Crystal record: Cd2SrS3 (Immm)

Cd2SrS3 was built from Ba2SrS3 (Immm) by replacing Ba by Cd.

Structure relaxed by HSE06 in our DFT code. Relaxed separately: r2SCAN (our DFT code), the machine-learned potential PET-MAD-S 1.6 and r2SCAN+rVV10 (our DFT code).

Computing times, on virtual CPUs of a shared AMD EPYC server
Method | k-points | One run
HSE06 (our DFT code) | 6×6×6 | 67 s on 4 CPUs
r2SCAN (our DFT code) | 6×6×6 | 35 s on 1 CPU
r2SCAN+rVV10 (our DFT code) | 6×6×6 | 26 s on 1 CPU
DD-PBE0 (VASP) | 3×3×3 | not given
PET-MAD-S 1.6 | n/a | under 1 s on 1 CPU
One run is the wall time to compute the 6-atom cell from scratch, at fixed geometry with those k-points, plus any analysis of its bands, orbitals and charges, which differs between methods. One run of DD-PBE0 (VASP) leaves out the run for its permittivity.

The formation energy's elemental references include the S8 molecule.

The crystal is orthorhombic, Immm (No. 71), with a = 3.975 Å, b = 5.774 Å, c = 11.828 Å. Its sites are S 2d (0, 1/2, 0), 4j (1/2, 0, 0.1829); Sr 2a (0, 0, 0); Cd 4i (0, 0, 0.3324). Sr has 6 S at 2.89 to 2.94 Å; Cd has 6 S at 2.66 to 2.89 Å.

At 0 K, HSE06 finds it unstable, with imaginary vibration at the zone centre (down to 58i cm⁻¹), though SOGGA11 in the program VASP finds no imaginary vibration at the zone centre.

Band gap (eV): HSE06 gives 2.10, r2SCAN gives 1.71, r2SCAN+rVV10 gives 1.73
Formation energy (eV/atom): HSE06 gives −1.183, r2SCAN gives −1.290, PET-MAD-S 1.6 gives −1.301, r2SCAN+rVV10 gives −1.345
Volume per atom (Å³): HSE06 gives 22.62, r2SCAN gives 22.66, PET-MAD-S 1.6 gives 22.62, r2SCAN+rVV10 gives 22.33
Bulk modulus (GPa): PET-MAD-S 1.6 gives 67
Harmonic-mean electron mass (m_e): r2SCAN gives 0.175, r2SCAN+rVV10 gives 0.175
Harmonic-mean hole mass (m_e): r2SCAN gives 0.49, r2SCAN+rVV10 gives 0.48
Shear modulus (GPa): PET-MAD-S 1.6 gives 30

In HSE06 the gap is indirect. All-electron PBEsol in the program FLEUR disagrees on the band gap, giving 1.02 eV. PBEsol in our DFT code disagrees on the band gap, giving 1.12 eV.